Relaxed structures: BiSi2NbO8

In BiSi2NbO8, one Si atom in 6 (site 1 of 2) was replaced by B or V. All runs used one cell of 36 atoms, in which the atoms and the lattice relaxed.

B substituting for Si (site 1 of 2) in BiSi2NbO8 (I-4m2), 1 in 6, relaxed in PBE (Quantum ESPRESSO):
36
Lattice="-0.0224 6.884 -0.0526 6.8489 -0.0224 -0.0429 3.4698 3.5003 -9.0687" pbc="T T T"
Nb 3.662 3.572 -9.055
O 5.568 3.684 -8.542
O 7.944 3.683 -8.481
O 5.69 6.838 -8.019
O 8.039 6.834 -7.993
B 6.799 4.028 -7.818
Bi 3.443 6.977 -7.618
O 3.422 9.291 -7.369
O 3.451 4.705 -7.25
O 6.739 4.749 -6.654
O 6.812 8.684 -6.506
Si 3.423 3.527 -6.108
Nb 6.849 6.939 -6.065
O 8.934 6.85 -5.575
O 4.748 6.873 -5.568
O 2.269 3.462 -4.953
O 4.573 3.442 -4.943
Bi 6.842 3.385 -4.739
Si 3.429 6.872 -4.575
O 6.84 5.645 -4.189
O 6.836 8.007 -4.124
O 3.457 5.53 -3.584
O 3.441 8.241 -3.619
Nb 3.436 3.414 -3.068
Si 6.874 6.801 -3.04
O 1.374 3.426 -2.589
O 5.532 3.416 -2.588
O 1.226 6.852 -1.871
O 5.766 6.822 -1.807
Si 6.893 3.42 -1.629
Bi 3.507 6.853 -1.519
O 3.428 2.282 -1.262
O 3.437 4.585 -1.22
O 6.901 2.087 -0.61
O 6.925 4.738 -0.627
Si 3.41 3.415 -0.06

V substituting for Si (site 1 of 2) in BiSi2NbO8 (I-4m2), 1 in 6, spin-polarized, relaxed in PBE (Quantum ESPRESSO):
{"group": "I-4m2", "cell": {"a": 6.928, "c": 18.151}, "sites": [["Bi", "2d", 0, 0.5, 0.75], ["Bi", "4f", 0, 0.5, 0.0788], ["Nb", "2b", 0, 0, 0.5], ["Nb", "4e", 0, 0, 0.1654], ["O", "8i", 0, 0.1663, 0.3992], ["O", "8i", 0, 0.1674, 0.7302], ["O", "8i", 0, 0.1682, 0.0635], ["O", "8i", 0, 0.2949, 0.1941], ["O", "8i", 0, 0.3056, 0.8628], ["O", "8i", 0, 0.3073, 0.5289], ["Si", "2a", 0, 0, 0], ["Si", "4e", 0, 0, 0.3339], ["Si", "4f", 0, 0.5, 0.5845], ["V", "2c", 0, 0.5, 0.25]]}
